Relaxed structures: MnFePd3Ni3

In MnFePd3Ni3, a fraction x of the Mn atoms was replaced by Co. Every composition used one cell of 16 atoms with 2 of these sites, and the atoms and the lattice relaxed.

MnFePd3Ni3 (P4mm), spin-polarized, relaxed in r2SCAN (VASP):
{"group": "P4mm", "cell": {"a": 3.756, "c": 7.312}, "sites": [["Fe", "1a", 0, 0, 0.9816], ["Mn", "1a", 0, 0, 0.5159], ["Ni", "1b", 0.5, 0.5, 0.5157], ["Ni", "2c", 0, 0.5, 0.745], ["Pd", "1b", 0.5, 0.5, 0.9825], ["Pd", "2c", 0, 0.5, 0.2571]]}

MnFePd3Ni3 (P4mm), spin-polarized, relaxed in PBEsol (VASP):
{"group": "P4mm", "cell": {"a": 3.71, "c": 7.252}, "sites": [["Fe", "1a", 0, 0, 0.9804], ["Mn", "1a", 0, 0, 0.5162], ["Ni", "1b", 0.5, 0.5, 0.516], ["Ni", "2c", 0, 0.5, 0.7445], ["Pd", "1b", 0.5, 0.5, 0.9834], ["Pd", "2c", 0, 0.5, 0.2575]]}

MnCoFe2Pd6Ni6 (I4mm), spin-polarized, relaxed in PBEsol (VASP):
{"group": "I4mm", "cell": {"a": 5.24, "c": 14.4}, "sites": [["Co", "2a", 0, 0, 0.2588], ["Fe", "2a", 0, 0, 0.494], ["Fe", "2a", 0, 0, 0.9869], ["Mn", "2a", 0, 0, 0.7593], ["Ni", "4b", 0, 0.5, 0.2583], ["Ni", "8c", 0.2446, 0.2446, 0.3705], ["Pd", "4b", 0, 0.5, 0.4916], ["Pd", "8c", 0.249, 0.249, 0.1298]]}

CoFePd3Ni3 (P4mm), spin-polarized, relaxed in r2SCAN (VASP):
{"group": "P4mm", "cell": {"a": 3.734, "c": 7.211}, "sites": [["Co", "1a", 0, 0, 0.5195], ["Fe", "1a", 0, 0, 0.9831], ["Ni", "1b", 0.5, 0.5, 0.5174], ["Ni", "2c", 0, 0.5, 0.7363], ["Pd", "1b", 0.5, 0.5, 0.9819], ["Pd", "2c", 0, 0.5, 0.2628]]}

CoFePd3Ni3 (P4mm), spin-polarized, relaxed in PBEsol (VASP):
{"group": "P4mm", "cell": {"a": 3.7, "c": 7.145}, "sites": [["Co", "1a", 0, 0, 0.5191], ["Fe", "1a", 0, 0, 0.982], ["Ni", "1b", 0.5, 0.5, 0.5171], ["Ni", "2c", 0, 0.5, 0.7379], ["Pd", "1b", 0.5, 0.5, 0.9829], ["Pd", "2c", 0, 0.5, 0.2615]]}
